Relaxed structures: WMoN2

In WMoN2, every Mo atom was replaced by Ti, V or Cr. Each began in the structure of WMoN2, and the atoms and the lattice relaxed within its symmetry.

WTiN2 (P-3m1), relaxed in PBEsol (VASP):
{"group": "P-3m1", "cell": {"a": 2.829, "c": 5.592}, "sites": [["N", "2d", "1/3", "2/3", 0.2569], ["Ti", "1b", 0, 0, 0.5], ["W", "1a", 0, 0, 0]]}

WTiN2 (P-3m1), held on the lattice of WMoN2, relaxed in PBEsol (VASP):
{"group": "P-3m1", "cell": {"a": 2.832, "c": 5.694}, "sites": [["N", "2d", "1/3", "2/3", 0.2558], ["Ti", "1b", 0, 0, 0.5], ["W", "1a", 0, 0, 0]]}
